Relaxed structures: BaBi3

Films of BaBi3 with (111) faces were cut to different thicknesses. Each has the bulk's composition, and bare surfaces. The in-plane lattice was held at the bulk's, and all atoms relaxed.

BaBi3 (Pm-3m), relaxed in r2SCAN:
{"group": "Pm-3m", "cell": {"a": 5.149}, "sites": [["Ba", "1a", 0, 0, 0], ["Bi", "3c", 0, 0.5, 0.5]]}

The (111) surface of BaBi3 (Pm-3m), 5.8 Å film, relaxed in r2SCAN:
8
Lattice="7.2811 0 0 -3.6406 6.3056 0 0 0 15.9234" pbc="T T F"
Ba 3.641 2.102 6.186
Bi 0 2.394 6.588
Bi -1.568 5.109 6.588
Bi 1.568 5.109 6.588
Bi 2.073 1.197 9.335
Bi 5.208 1.197 9.335
Bi 3.641 3.912 9.335
Ba 0 4.204 9.738

The (111) surface of BaBi3 (Pm-3m), 5.8 Å film, relaxed in PBEsol:
8
Lattice="7.1611 0 0 -3.5806 6.2017 0 0 0 15.9234" pbc="T T F"
Ba 3.581 2.067 6.197
Bi 0 2.285 6.658
Bi -1.602 5.059 6.658
Bi 1.602 5.059 6.658
Bi 1.979 1.142 9.265
Bi 5.183 1.142 9.265
Bi 3.581 3.917 9.265
Ba 0 4.134 9.727

The (111) surface of BaBi3 (Pm-3m), 8.8 Å film, relaxed in r2SCAN:
12
Lattice="7.2811 0 0 -3.6406 6.3056 0 0 0 18.8468" pbc="T T F"
Ba 3.641 2.102 6.507
Bi 0 1.894 6.608
Bi -2.001 5.359 6.608
Bi 2.001 5.359 6.608
Bi 1.82 1.051 9.423
Bi 5.461 1.051 9.423
Ba 0 4.204 9.423
Bi 3.641 4.204 9.423
Bi 3.641 0.208 12.239
Bi 2.001 3.049 12.239
Bi 5.281 3.049 12.239
Ba 0 0 12.34

The (111) surface of BaBi3 (Pm-3m), 8.8 Å film, relaxed in PBEsol:
12
Lattice="7.1611 0 0 -3.5806 6.2017 0 0 0 18.8468" pbc="T T F"
Ba 3.581 2.067 6.537
Bi 0 1.917 6.641
Bi -1.92 5.243 6.641
Bi 1.92 5.243 6.641
Bi 1.79 1.034 9.423
Bi 5.371 1.034 9.423
Ba 0 4.134 9.423
Bi 3.581 4.134 9.423
Bi 3.581 0.15 12.205
Bi 1.92 3.026 12.205
Bi 5.241 3.026 12.205
Ba 0 0 12.31

The (111) surface of BaBi3 (Pm-3m), 11.7 Å film, relaxed in r2SCAN:
16
Lattice="7.2811 0 0 -3.6406 6.3056 0 0 0 21.7702" pbc="T T F"
Ba 3.641 2.102 6.111
Bi 0 2.346 6.535
Bi -1.609 5.133 6.535
Bi 1.609 5.133 6.535
Bi 1.965 1.134 9.113
Bi 5.316 1.134 9.113
Bi 3.641 4.037 9.113
Ba 0 4.204 9.742
Ba 0 0 12.028
Bi 3.641 0.167 12.657
Bi 1.965 3.069 12.657
Bi 5.316 3.069 12.657
Bi 0 1.858 15.236
Bi -2.031 5.377 15.236
Bi 2.031 5.377 15.236
Ba 3.641 2.102 15.659

The (111) surface of BaBi3 (Pm-3m), 11.7 Å film, relaxed in PBEsol:
16
Lattice="7.1611 0 0 -3.5806 6.2017 0 0 0 21.7702" pbc="T T F"
Ba 3.581 2.067 6.271
Bi 0 2.249 6.632
Bi -1.633 5.077 6.632
Bi 1.633 5.077 6.632
Bi 1.892 1.092 9.226
Bi 5.269 1.092 9.226
Bi 3.581 4.017 9.226
Ba 0 4.134 9.713
Ba 0 0 12.057
Bi 3.581 0.117 12.544
Bi 1.892 3.042 12.544
Bi 5.269 3.042 12.544
Bi 0 1.886 15.138
Bi -1.948 5.259 15.138
Bi 1.948 5.259 15.138
Ba 3.581 2.067 15.499
